Cubic Zr6PtCu from first principles

This crystal was modelled from Zr6PtPd (Pm-3) by replacing Pd by Cu.

The DFT code relaxed the cell in r2SCAN, with the DFT code's soft PAW datasets, plane waves to 500 eV, Gaussian smearing of 0.1 eV. A copy was also relaxed with the hybrid HSE06, PBEsol and the machine-learned potential MACE-MPA-0.

Computing times, on virtual CPUs of a shared AMD EPYC server
Method | k-points | One run
r2SCAN | 7×7×7 | 42 s on 1 CPU
PBEsol | 7×7×7 | 24 s on 1 CPU
r2SCAN+SOC | 7×7×7 | 78 s on 1 CPU
HISS | 6×6×6 | 44 s on 6 CPUs
HSE06 | 6×6×6 | 37 s on 6 CPUs
MACE-MPA-0 | n/a | under 1 s on 1 CPU
One run is the wall time to compute the 8-atom cell from scratch, at fixed geometry with those k-points, plus any analysis of its bands, orbitals and charges, which differs between methods.

HSE06 tends to make a metal's bands too wide and its moments too large, so a GGA is often nearer to measurement. The density of states is a broadened average over interpolated bands, and can be 20% or more from the value at the Fermi level itself.

The crystal is cubic (Pm-3). Its primitive cell in POSCAR format:
Zr6PtCu
1.0
5.442 0 0
0 5.442 0
0 0 5.442
Zr Cu Pt
6 1 1
Direct
0.2514 0 0.5
0.7486 0 0.5
0.5 0.2514 0
0.5 0.7486 0
0 0.5 0.2514
0 0.5 0.7486
0 0 0
0.5 0.5 0.5

Property | Method and value
Formation energy (eV/atom) | r2SCAN gives −0.294, HSE06 gives −0.277, PBEsol gives −0.298, MACE-MPA-0 gives −0.274
Volume per atom (Å³) | r2SCAN gives 20.15, HSE06 gives 20.16, PBEsol gives 19.46, MACE-MPA-0 gives 20.16
Bulk modulus (GPa) | PBEsol gives 125, MACE-MPA-0 gives 125
Density of states at E_F (states/eV per atom) | r2SCAN gives 1.16, HSE06 gives 0.69, PBEsol gives 1.26
Highest phonon at Γ (cm⁻¹) | PBEsol gives 236, MACE-MPA-0 gives 181

It has no band gap in r2SCAN, and the states at the Fermi level are mainly Zr d. It has none in HISS or HSE06 either.

At 0 K, r2SCAN finds no imaginary vibration in a supercell of 64 atoms.